Trigonal SrW2O6 from first principles

SrW2O6 was modelled from CaW2O6 (P-31m) by replacing Ca by Sr.

r2SCAN: meta-GGA DFT (VASP), gave the structure
PBEsol: plane-wave DFT (VASP), relaxed for itself
PET-OMAD-S: machine-learned potential, relaxed for itself

Computing times, on virtual CPUs of a shared Intel Xeon server
Method | k-points | One run
r2SCAN (VASP) | 8×8×7 | 3.5 min on 2 CPUs
PBEsol (VASP) | 8×8×7 | 2.8 min on 1 CPU
PET-OMAD-S | n/a | 1.3 s on 1 CPU
One run is the wall time to compute the 9-atom cell from scratch, at fixed geometry with those k-points, plus any analysis of its bands, orbitals and charges, which differs between methods.

A machine-learned potential finds that this structure, once disturbed, distorts and gains at least 11 meV per atom. Optical values are for the mean permittivity over polarisations, from direct transitions, broadened by 0.1 eV or more, and lack excitons, local fields and phonons. They have a k-mesh of their own (12×12×10), which can leave them a few per cent off. Free electrons have Gaussian fillings of 0.2 eV here, and an assumed damping of 0.1 eV. In tests on transparent crystals, the index at 589 nm was typically 11% too high in PBEsol and 6% too high in r2SCAN. In tests on known metals, the reflectance of orange or red light was typically 5 points off, but up to 30 in coloured ones such as copper and gold. In tests on known crystals, the index and extinction at 193 nm were typically 0.1 off, and at times 0.6.

The crystal is trigonal (P-31m). Its primitive cell in extended XYZ format, in Å:
9
Lattice="5.3757 0 0 -2.6879 4.6555 0 0 0 5.15" pbc="T T T"
O 2.043 0 1.541
O 3.333 0 3.609
O -1.021 1.769 1.541
O -1.666 2.886 3.609
O 1.666 2.886 1.541
O 1.021 1.769 3.609
Sr 0 0 0
W 0 3.104 2.575
W 2.688 1.552 2.575

Sr has 6 O at 2.56 Å; W has 6 O at 1.97 Å.

Property | r2SCAN | PBEsol | PET-OMAD-S
Formation energy (eV/atom) | −2.418 | −2.307 | n/a
Volume per atom (Å³) | 14.32 | 14.17 | 13.96
Reflectance at 589 nm (%) | 5.9 | 8.2 | n/a
Refractive index at 589 nm | 1.64 | 1.81 | n/a
Extinction coefficient at 193 nm | 0.97 | 0.83 | n/a
Highest TO phonon at Γ (cm⁻¹) | n/a | 626 | 635

It has no band gap in r2SCAN.

At 0 K, PBEsol finds it unstable, with imaginary vibration at the zone centre (down to 117i cm⁻¹).